Monoclinic TiTe3 from first principles

This crystal was built from TiSe3 (P21/m) by replacing Se by Te.

Structure relaxed by r2SCAN+D3(BJ) in the program VASP. Relaxed separately: rev-vdW-DF2 (VASP).

Computing times, on virtual CPUs of a shared Intel Xeon server
Method | k-points | One run
r2SCAN+D3(BJ) (VASP) | 7×10×4 | not given
r2SCAN+D3(BJ) (GPAW) | 7×10×4 | 3.4 min on 8 CPUs
rev-vdW-DF2 (VASP) | 7×10×4 | not given
r2SCAN+rVV10 (VASP) | 7×10×4 | not given
SCAN+rVV10 (VASP) | 7×10×4 | not given
HSE06+D3(BJ) (VASP) | 4×6×2 | not given
PBEsol+DMFT (w2dynamics) | 10×6×4 | not given
One run is the wall time to compute the 8-atom cell from scratch, at fixed geometry with those k-points, plus any analysis of its bands, orbitals and charges, which differs between methods. DMFT's k-points and times are for primitive cells, which can have fewer atoms, and one run covers its bands and all the iterations of its loop.

The density of states is a broadened average over interpolated bands, and can be 20% or more from the value at the Fermi level itself.

The crystal is monoclinic (P21/m). Its primitive cell in fractional coordinates:
a, b, c = 5.889, 3.744, 9.957 Å; α, β, γ = 90°, 99.45°, 90°
Ti 0.2149 0.75 0.3321
Ti 0.7851 0.25 0.6679
Te 0.0742 0.75 0.8217
Te 0.9258 0.25 0.1783
Te 0.6037 0.75 0.8372
Te 0.3963 0.25 0.1628
Te 0.7295 0.75 0.4525
Te 0.2705 0.25 0.5475

Property | r2SCAN+D3(BJ) | rev-vdW-DF2
Formation energy (eV/atom) | −0.580 | −0.512
Volume per atom (Å³) | 27.07 | 26.90
Density of states within 0.4 eV of E_F (states/eV per atom) | 0.33 | 0.41

It has no band gap in r2SCAN+D3(BJ), and the states at the Fermi level are mainly Te p and Ti d. Dynamical mean-field theory (PBEsol+DMFT in w2dynamics; U = 3.7 eV and J = 0.57 eV on Ti d; a static U of 2 eV on Te p) describes the paramagnet at 600 K. Such results depend on U and J, and some true Mott insulators stay metals. The paramagnet is a Fermi liquid. It has a mass enhancement of 1.1 and no large unscreened d moment.